Crystal record: ReTiB2 (Amm2)

ReTiB2 was modelled from WCrB2 (Amm2) by replacing W by Re, then replacing Cr by Ti.

Method
Our DFT code relaxed the cell in r2SCAN, with our DFT code's soft PAW datasets, plane waves to 500 eV, Gaussian smearing of 0.1 eV. A copy was also relaxed with the hybrid HSE06 (our DFT code) and PBEsol (our DFT code).

Computing times, on virtual CPUs of a shared AMD EPYC server
Method | k-points | One run
r2SCAN (our DFT code) | 13×14×14 | 74 s on 1 CPU
PBEsol (our DFT code) | 13×14×14 | 41 s on 1 CPU
r2SCAN+rVV10 (our DFT code) | 13×14×14 | 38 s on 1 CPU
HSE06 (our DFT code) | 11×11×11 | 39 s on 4 CPUs
HSEsol (our DFT code) | 11×11×11 | 39 s on 4 CPUs
RPA@r2SCAN (VASP) | n/a | not given
One run is the wall time to compute the 4-atom cell from scratch, at fixed geometry with those k-points, plus any analysis of its bands, orbitals and charges, which differs between methods. The RPA's time for a cell covers about twenty starts of its program, on the primitive cell and several k-meshes, which count as one run.

HSE06 tends to make a metal's bands too wide and its moments too large, so a GGA is often nearer to measurement. The density of states is a broadened average over interpolated bands, and can be 20% or more from the value at the Fermi level itself.

Properties
Property | r2SCAN | HSE06 | PBEsol
Formation energy (eV/atom) | −0.767 | −0.819 | −0.772
Volume per atom (Å³) | 9.93 | 9.82 | 9.80
Bulk modulus (GPa) | n/a | 320 | 309
Density of states at E_F (states/eV per atom) | 0.40 | 0.32 | 0.42
Shear modulus (GPa) | n/a | 223 | 212
Debye temperature from elasticity (K) | n/a | 699 | 681

It has no band gap in r2SCAN, and the states at the Fermi level are mainly Ti d and Re d. It has none in HSE06 or HSEsol either.

Stability
At 0 K, r2SCAN finds no imaginary vibration at the zone centre. The RPA's numerical error is about 5 meV per atom in a crystal with a clear gap and 15 in one without, or at times three times that, so it doesn't resolve smaller differences. In RPA@r2SCAN (VASP), at the r2SCAN geometry, this crystal's formation energy from the elements is −0.698 eV/atom.

Structure
The crystal is orthorhombic (Amm2). Its primitive cell in JSON:
{"lattice_angstrom": [[3.0421, 0.0, 0.0], [0.0, 1.5697, 4.1585], [0.0, -1.5697, 4.1585]], "species": ["B", "B", "Ti", "Re"], "fractional": [[0.0, 0.2892, 0.2892], [0.5, 0.4103, 0.4103], [0.5, 0.7067, 0.7067], [0.0, 0.999, 0.999]]}